Relaxed structures: YWN3

One point defect at a time was put into YWN3: N vacancy (site 1 of 3); N interstitial. The perfect cell has 30 atoms. Its lattice was held, and the atoms relaxed.

YWN3 (Pmc21), relaxed in r2SCAN:
{"group": "Pmc2_1", "cell": {"a": 3.575, "b": 5.96, "c": 6.076}, "sites": [["N", "2a", 0, 0.2291, 0.3725], ["N", "2b", 0.5, 0.1046, 0.7014], ["N", "2b", 0.5, 0.4164, 0.0944], ["W", "2b", 0.5, 0.3086, 0.4703], ["Y", "2a", 0, 0.154, 0.9996]]}

A neutral N vacancy (site 1 of 3) in YWN3 (Pmc21), 30-atom cell, relaxed in r2SCAN:
29
Lattice="0 5.9604 0 0 0 6.0758 10.7241 0 0" pbc="T T T"
Y 3.586 0.92 0.026
Y 7.138 0.92 0.026
N 5.362 2.508 0.571
N 1.708 2.463 0.682
N 9.017 2.463 0.682
N 1.724 5.414 1.195
N 5.362 5.359 1.23
N 9 5.414 1.195
N 3.597 1.361 2.283
N 7.127 1.361 2.283
W 1.808 1.859 2.791
W 8.916 1.859 2.791
W 5.362 1.846 2.896
Y 0 5.021 3.021
Y 3.568 5.045 3.04
Y 7.156 5.045 3.04
N 1.775 3.459 3.623
N 5.362 3.51 3.625
N 8.949 3.459 3.623
N 1.601 0.586 4.123
N 9.123 0.586 4.123
N 5.362 0.62 4.304
N 0 4.534 5.301
N 3.542 4.61 5.322
N 7.182 4.61 5.322
W 1.76 4.094 5.916
W 5.362 4.14 5.879
W 8.964 4.094 5.916
Y 0 0.878 6.039

A neutral N vacancy (site 1 of 3) in YWN3 (Pmc21), 30-atom cell, relaxed in PBEsol:
29
Lattice="0 5.8999 0 0 0 5.9874 10.7436 0 0" pbc="T T T"
Y 3.586 0.915 0.004
Y 7.158 0.915 0.004
N 5.372 2.477 0.599
N 1.692 2.432 0.678
N 9.051 2.432 0.678
N 5.372 5.347 1.226
N 1.728 5.394 1.185
N 9.016 5.394 1.185
N 3.585 1.362 2.247
N 7.158 1.362 2.247
W 1.796 1.823 2.74
W 8.948 1.823 2.74
W 5.372 1.833 2.817
Y 0 4.951 2.959
Y 3.577 5.001 2.982
Y 7.167 5.001 2.982
N 1.775 3.409 3.621
N 8.969 3.409 3.621
N 5.372 3.476 3.597
N 1.612 0.54 4.076
N 9.131 0.54 4.076
N 5.372 0.581 4.229
N 0 4.512 5.223
N 3.552 4.565 5.246
N 7.191 4.565 5.246
W 1.761 4.055 5.806
W 5.372 4.109 5.786
W 8.983 4.055 5.806
Y 0 0.865 5.94

A neutral N interstitial in YWN3 (Pmc21), 30-atom cell, spin-polarized, relaxed in r2SCAN:
31
Lattice="0 5.9604 0 0 0 6.0758 10.7241 0 0" pbc="T T T"
Y 0.087 0.881 0.027
Y 3.61 0.942 0.018
Y 7.133 0.881 0.027
N 8.972 2.347 0.031
N 1.817 2.501 0.608
N 5.403 2.501 0.608
N 8.972 2.992 1.188
N 1.818 5.361 1.24
N 5.402 5.361 1.24
N 8.972 5.611 1.174
N 0.027 1.422 2.321
N 3.61 1.399 2.273
N 7.193 1.422 2.321
W 1.828 1.876 2.89
W 5.393 1.876 2.89
W 8.972 1.845 2.994
Y 0.008 5.058 3.019
Y 7.212 5.058 3.019
Y 3.61 5.088 3.067
N 1.83 3.513 3.649
N 5.39 3.513 3.649
N 8.972 3.496 3.723
N 8.972 0.441 4.259
N 1.862 0.652 4.283
N 5.359 0.652 4.283
N 0.067 4.634 5.311
N 3.61 4.605 5.335
N 7.153 4.634 5.311
W 8.972 4.297 5.823
W 1.835 4.132 5.917
W 5.385 4.132 5.917

A neutral N interstitial in YWN3 (Pmc21), 30-atom cell, spin-polarized, relaxed in PBEsol:
31
Lattice="0 5.8999 0 0 0 5.9874 10.7436 0 0" pbc="T T T"
Y 0.094 0.888 0.016
Y 3.617 0.934 0.004
Y 7.139 0.888 0.016
N 8.989 2.337 0.014
N 1.82 2.47 0.626
N 5.414 2.47 0.626
N 8.989 2.965 1.174
N 1.825 5.338 1.23
N 5.408 5.338 1.23
N 8.989 5.603 1.185
N 3.617 1.382 2.237
N 0.029 1.398 2.292
N 7.204 1.398 2.292
W 1.833 1.848 2.834
W 5.4 1.848 2.834
W 8.989 1.798 2.942
Y 0.006 4.989 2.954
Y 3.617 5.033 3.01
Y 7.227 4.989 2.954
N 1.833 3.482 3.617
N 5.401 3.482 3.617
N 8.989 3.459 3.668
N 8.989 0.388 4.228
N 1.875 0.615 4.232
N 5.358 0.615 4.232
N 0.071 4.592 5.231
N 7.162 4.592 5.231
N 3.617 4.555 5.257
W 8.989 4.29 5.716
W 1.84 4.098 5.816
W 5.394 4.098 5.816
